Relaxed structures: TaNb5CN5

In TaNb5CN5, every Nb atom was replaced by V, Hf or W. Each began in the structure of TaNb5CN5, and the atoms and the lattice relaxed within its symmetry.

TaNb5CN5 (P3m1), unstable to distortion according to a learned potential, relaxed in PBEsol:
{"group": "P3m1", "cell": {"a": 3.105, "c": 15.24}, "sites": [["C", "1a", 0, 0, 0.3334], ["N", "1a", 0, 0, 0.836], ["N", "1b", "1/3", "2/3", 0.5027], ["N", "1b", "1/3", "2/3", 0.9953], ["N", "1c", "2/3", "1/3", 0.164], ["N", "1c", "2/3", "1/3", 0.6688], ["Nb", "1a", 0, 0, 0.0807], ["Nb", "1a", 0, 0, 0.5857], ["Nb", "1b", "1/3", "2/3", 0.2523], ["Nb", "1b", "1/3", "2/3", 0.7504], ["Nb", "1c", "2/3", "1/3", 0.4146], ["Ta", "1c", "2/3", "1/3", 0.9163]]}

TaV5CN5 (P3m1), unstable to distortion according to a learned potential, relaxed in PBEsol:
{"group": "P3m1", "cell": {"a": 2.921, "c": 14.402}, "sites": [["C", "1a", 0, 0, 0.3356], ["N", "1a", 0, 0, 0.8225], ["N", "1b", "1/3", "2/3", 0.0094], ["N", "1b", "1/3", "2/3", 0.5005], ["N", "1c", "2/3", "1/3", 0.1713], ["N", "1c", "2/3", "1/3", 0.6613], ["Ta", "1c", "2/3", "1/3", 0.9163], ["V", "1a", 0, 0, 0.0908], ["V", "1a", 0, 0, 0.582], ["V", "1b", "1/3", "2/3", 0.2571], ["V", "1b", "1/3", "2/3", 0.7389], ["V", "1c", "2/3", "1/3", 0.4142]]}

TaHf5CN5 (P3m1), relaxed in PBEsol:
{"group": "P3m1", "cell": {"a": 3.189, "c": 15.508}, "sites": [["C", "1a", 0, 0, 0.3323], ["Hf", "1a", 0, 0, 0.0767], ["Hf", "1a", 0, 0, 0.5871], ["Hf", "1b", "1/3", "2/3", 0.2491], ["Hf", "1b", "1/3", "2/3", 0.754], ["Hf", "1c", "2/3", "1/3", 0.4162], ["N", "1a", 0, 0, 0.8367], ["N", "1b", "1/3", "2/3", 0.5043], ["N", "1b", "1/3", "2/3", 0.9958], ["N", "1c", "2/3", "1/3", 0.16], ["N", "1c", "2/3", "1/3", 0.6708], ["Ta", "1c", "2/3", "1/3", 0.9169]]}

TaW5CN5 (P3m1), unstable to distortion according to a learned potential, relaxed in PBEsol:
{"group": "P3m1", "cell": {"a": 3.194, "c": 14.29}, "sites": [["C", "1a", 0, 0, 0.3344], ["N", "1a", 0, 0, 0.8366], ["N", "1b", "1/3", "2/3", 0.0053], ["N", "1b", "1/3", "2/3", 0.5094], ["N", "1c", "2/3", "1/3", 0.1695], ["N", "1c", "2/3", "1/3", 0.6852], ["Ta", "1c", "2/3", "1/3", 0.9211], ["W", "1a", 0, 0, 0.0692], ["W", "1a", 0, 0, 0.5874], ["W", "1b", "1/3", "2/3", 0.2556], ["W", "1b", "1/3", "2/3", 0.7279], ["W", "1c", "2/3", "1/3", 0.3984]]}

TaW5CN5 (P3m1), held on the lattice of TaNb5CN5, relaxed in r2SCAN:
{"group": "P3m1", "cell": {"a": 3.136, "c": 15.289}, "sites": [["C", "1a", 0, 0, 0.3334], ["N", "1a", 0, 0, 0.833], ["N", "1b", "1/3", "2/3", 0.5022], ["N", "1b", "1/3", "2/3", 0.9919], ["N", "1c", "2/3", "1/3", 0.1617], ["N", "1c", "2/3", "1/3", 0.6724], ["Ta", "1c", "2/3", "1/3", 0.912], ["W", "1a", 0, 0, 0.0796], ["W", "1a", 0, 0, 0.5848], ["W", "1b", "1/3", "2/3", 0.2644], ["W", "1b", "1/3", "2/3", 0.7602], ["W", "1c", "2/3", "1/3", 0.4044]]}

TaW5CN5 (P3m1), held on the lattice of TaNb5CN5, relaxed in PBEsol:
{"group": "P3m1", "cell": {"a": 3.105, "c": 15.237}, "sites": [["C", "1a", 0, 0, 0.334], ["N", "1a", 0, 0, 0.8333], ["N", "1b", "1/3", "2/3", 0.5029], ["N", "1b", "1/3", "2/3", 0.9938], ["N", "1c", "2/3", "1/3", 0.161], ["N", "1c", "2/3", "1/3", 0.6719], ["Ta", "1c", "2/3", "1/3", 0.9139], ["W", "1a", 0, 0, 0.0794], ["W", "1a", 0, 0, 0.5824], ["W", "1b", "1/3", "2/3", 0.2623], ["W", "1b", "1/3", "2/3", 0.7575], ["W", "1c", "2/3", "1/3", 0.4074]]}
